Relaxed structures: CsKRb2Li4Te4

Biaxial strain was applied to CsKRb2Li4Te4 in the (001) plane. Positive strain is tensile. The atoms and the rest of the lattice relaxed, so that the only stress is the imposed one.

CsKRb2Li4Te4 (I4mm), -1.5% biaxial strain in the (001) plane, relaxed in r2SCAN:
{"group": "I4mm", "cell": {"a": 6.905, "c": 16.278}, "sites": [["Cs", "2a", 0, 0, 0.5098], ["K", "2a", 0, 0, 0.9857], ["Li", "8c", 0.2463, 0.2463, 0.3295], ["Rb", "4b", 0, 0.5, 0.1602], ["Te", "2a", 0, 0, 0.2304], ["Te", "2a", 0, 0, 0.743], ["Te", "4b", 0, 0.5, 0.4229]]}

CsKRb2Li4Te4 (I4mm), -1.5% biaxial strain in the (001) plane, relaxed in PBEsol:
{"group": "I4mm", "cell": {"a": 6.807, "c": 16.065}, "sites": [["Cs", "2a", 0, 0, 0.5086], ["K", "2a", 0, 0, 0.9867], ["Li", "8c", 0.2461, 0.2461, 0.3295], ["Rb", "4b", 0, 0.5, 0.1604], ["Te", "2a", 0, 0, 0.2304], ["Te", "2a", 0, 0, 0.742], ["Te", "4b", 0, 0.5, 0.4234]]}

CsKRb2Li4Te4 (I4mm), -0.75% biaxial strain in the (001) plane, relaxed in r2SCAN:
{"group": "I4mm", "cell": {"a": 6.957, "c": 16.159}, "sites": [["Cs", "2a", 0, 0, 0.5086], ["K", "2a", 0, 0, 0.9858], ["Li", "8c", 0.2464, 0.2464, 0.3295], ["Rb", "4b", 0, 0.5, 0.161], ["Te", "2a", 0, 0, 0.2303], ["Te", "2a", 0, 0, 0.7432], ["Te", "4b", 0, 0.5, 0.4227]]}

CsKRb2Li4Te4 (I4mm), -0.75% biaxial strain in the (001) plane, relaxed in PBEsol:
{"group": "I4mm", "cell": {"a": 6.859, "c": 15.943}, "sites": [["Cs", "2a", 0, 0, 0.5074], ["K", "2a", 0, 0, 0.9867], ["Li", "8c", 0.2463, 0.2463, 0.3295], ["Rb", "4b", 0, 0.5, 0.1611], ["Te", "2a", 0, 0, 0.2304], ["Te", "2a", 0, 0, 0.7422], ["Te", "4b", 0, 0.5, 0.4232]]}

CsKRb2Li4Te4 (I4mm), +0.75% biaxial strain in the (001) plane, relaxed in r2SCAN:
{"group": "I4mm", "cell": {"a": 7.062, "c": 15.935}, "sites": [["Cs", "2a", 0, 0, 0.5063], ["K", "2a", 0, 0, 0.9862], ["Li", "8c", 0.2469, 0.2469, 0.3295], ["Rb", "4b", 0, 0.5, 0.1623], ["Te", "2a", 0, 0, 0.2305], ["Te", "2a", 0, 0, 0.7437], ["Te", "4b", 0, 0.5, 0.4221]]}

CsKRb2Li4Te4 (I4mm), +0.75% biaxial strain in the (001) plane, relaxed in PBEsol:
{"group": "I4mm", "cell": {"a": 6.963, "c": 15.717}, "sites": [["Cs", "2a", 0, 0, 0.5051], ["K", "2a", 0, 0, 0.9869], ["Li", "8c", 0.2467, 0.2467, 0.3295], ["Rb", "4b", 0, 0.5, 0.1625], ["Te", "2a", 0, 0, 0.2306], ["Te", "2a", 0, 0, 0.7427], ["Te", "4b", 0, 0.5, 0.4225]]}

CsKRb2Li4Te4 (I4mm), +1.5% biaxial strain in the (001) plane, relaxed in r2SCAN:
{"group": "I4mm", "cell": {"a": 7.115, "c": 15.831}, "sites": [["Cs", "2a", 0, 0, 0.5052], ["K", "2a", 0, 0, 0.9865], ["Li", "8c", 0.2472, 0.2472, 0.3295], ["Rb", "4b", 0, 0.5, 0.1629], ["Te", "2a", 0, 0, 0.2306], ["Te", "2a", 0, 0, 0.7439], ["Te", "4b", 0, 0.5, 0.4218]]}

CsKRb2Li4Te4 (I4mm), +1.5% biaxial strain in the (001) plane, relaxed in PBEsol:
{"group": "I4mm", "cell": {"a": 7.014, "c": 15.611}, "sites": [["Cs", "2a", 0, 0, 0.504], ["K", "2a", 0, 0, 0.9871], ["Li", "8c", 0.2469, 0.2469, 0.3295], ["Rb", "4b", 0, 0.5, 0.163], ["Te", "2a", 0, 0, 0.2308], ["Te", "2a", 0, 0, 0.743], ["Te", "4b", 0, 0.5, 0.4222]]}

CsKRb2Li4Te4 (I4mm), +1.5% biaxial strain in the (001) plane, other dimensions held, relaxed in r2SCAN:
{"group": "I4mm", "cell": {"a": 7.115, "c": 16.044}, "sites": [["Cs", "2a", 0, 0, 0.5056], ["K", "2a", 0, 0, 0.9851], ["Li", "8c", 0.247, 0.247, 0.3295], ["Rb", "4b", 0, 0.5, 0.1631], ["Te", "2a", 0, 0, 0.2313], ["Te", "2a", 0, 0, 0.7437], ["Te", "4b", 0, 0.5, 0.4217]]}

CsKRb2Li4Te4 (I4mm), +1.5% biaxial strain in the (001) plane, other dimensions held, relaxed in PBEsol:
{"group": "I4mm", "cell": {"a": 7.014, "c": 15.828}, "sites": [["Cs", "2a", 0, 0, 0.5044], ["K", "2a", 0, 0, 0.9859], ["Li", "8c", 0.2468, 0.2468, 0.3295], ["Rb", "4b", 0, 0.5, 0.1633], ["Te", "2a", 0, 0, 0.2315], ["Te", "2a", 0, 0, 0.7429], ["Te", "4b", 0, 0.5, 0.4221]]}
